Sc3Ta2N5O2 (I4/mmm)

This crystal was derived from La3Ta2N5O2 (I4/mmm) by replacing La by Sc.

How was it computed?
r2SCAN: meta-GGA DFT (VASP), gave the structure
HSE06: hybrid DFT (VASP), at the r2SCAN geometry
PBEsol: plane-wave DFT (VASP), relaxed for itself
MACE-MPA-0: machine-learned potential, relaxed for itself

Computing times, on virtual CPUs of a shared AMD EPYC server
Method | k-points | One run
r2SCAN (VASP) | 8×8×8 | 2.8 min on 6 CPUs
PBEsol (VASP) | 8×8×8 | 3.9 min on 2 CPUs
SCAN (VASP) | 8×8×8 | 5.1 min on 4 CPUs
HSE06 (VASP) | 4×4×4 | 28 min on 16 CPUs
MACE-MPA-0 | n/a | under 1 s on 1 CPU
One run is the wall time to compute the 12-atom cell from scratch, at fixed geometry with those k-points, plus any analysis of its bands, orbitals and charges, which differs between methods. Semilocal runs correct the energies, forces and stresses of HSE06 (VASP) for a coarse k-mesh, and a single run's time leaves them out.

A machine-learned potential finds that this structure, once disturbed, distorts and gains at least 348 meV per atom. The HSE06 k-mesh is coarse, which can put its gap about 0.05 eV off. The density of states is a broadened average over interpolated bands, and can be 20% or more from the value at the Fermi level itself.

Where are the atoms?
data_Sc3Ta2N5O2
_symmetry_space_group_name_H-M 'I4/mmm'
_symmetry_Int_Tables_number 139
_cell_length_a 4.015
_cell_length_b 4.015
_cell_length_c 18.644
_cell_angle_alpha 90
_cell_angle_beta 90
_cell_angle_gamma 90
loop_
_atom_site_label
_atom_site_fract_x
_atom_site_fract_y
_atom_site_fract_z
N1 0 0 0.5
N2 0 0.5 0.1144
O1 0 0 0.2818
Sc1 0 0 0
Sc2 0 0 0.1792
Ta1 0 0 0.3939

What is known of its stability?
At 0 K, MACE-MPA-0 finds it unstable, with imaginary vibration at the zone centre (down to 268i cm⁻¹).

What does the calculation predict?
Method | Band gap (eV) | Formation energy (eV/atom) | Volume per atom (Å³) | Density of states within 0.4 eV of E_F (states/eV per atom)
r2SCAN | 0.22 | −1.804 | 12.52 | n/a
HSE06 | 0.74 | n/a | n/a | n/a
PBEsol | 0.00 | −1.668 | 12.38 | 0.09
MACE-MPA-0 | n/a | −1.678 | 12.71 | n/a